Magnetic moments of ErCo3C4 (P63/m)

The starting structure is that of HfIr3B4 (P63/m), with Hf replaced by Er, Ir replaced by Co, and B replaced by C.

Method
VASP relaxed the atoms and the lattice in PBE, with PBE PAW potentials (C, Co, Er_3), a 520 eV cutoff, Gaussian smearing of 0.1 eV and 4×4×9 k-points along the computed cell's own vectors. The spins are collinear and spin–orbit coupling is left out, so no moment has an orbital part. An atom's moment is the part within a sphere round it, so the atoms' moments needn't add up to the cell's.

Computing times, on virtual CPUs of a shared Intel Xeon server
Method | k-points | Work | Runs | Total CPU time
PBE (VASP) | 4×4×9 | 1 cell of 16 atoms, relaxed | 9 | 70 min
A total includes any relaxation, mostly from another method's geometry, and further runs for band edges, spin states, other properties or references, whose cells and meshes can differ.

A machine-learned potential finds that the relaxed structure, once disturbed, distorts and gains about 152 meV per atom or more. The 4f electrons of Er are frozen in the core, as in Er³⁺, so no computed moment includes theirs. By Hund's rules the free ion has 9 μB, from spin and orbit together, and a crystal's field can lower that. The PBE formation energy is against the pure elements, each relaxed by the same method, and has no fitted corrections. In a test on known compounds, such values lay typically 0.05 eV per atom from measured enthalpies, and over 0.18 in one case of ten.

Results
Property | Method and value
Net spin moment of the 16-atom cell, without the 4f electrons of Er | PBE gives 0.00 μB
Formation energy | PBE gives 0.432 eV/atom
Volume | PBE gives 10.22 Å³ per atom

In PBE the state given has no atom with a moment of 0.1 μB or more, and no gap or one of under 0.1 eV. Its spins started with sizes of 2.5 μB on Co. The crystal was first relaxed from a start with parallel spins, and two other patterns of signs were then tried at that geometry. Both ended with much the same moments as the first. An order that wasn't tried may lie lower. The relaxation kept the symmetry of the atoms and their starting spins. Any distortions of under 0.02 Å were then averaged out.

As the formation energy is positive, the crystal is unstable against its elements in this method.

Structure
The crystal is hexagonal, P63/m (No. 176), with a = 7.761 Å, c = 3.136 Å. These and the sites are of the conventional cell, and the computed one has 16 atoms.

Element | Site | Position | Spin moment in PBE, without the 4f electrons of Er (μB)
C | 2b | 0, 0, 0 | 0.00
C | 6h | 0.2932, 0.3985, 1/4 | 0.00
Co | 6h | 0.0130, 0.2650, 1/4 | 0.00
Er | 2d | 2/3, 1/3, 1/4 | 0.00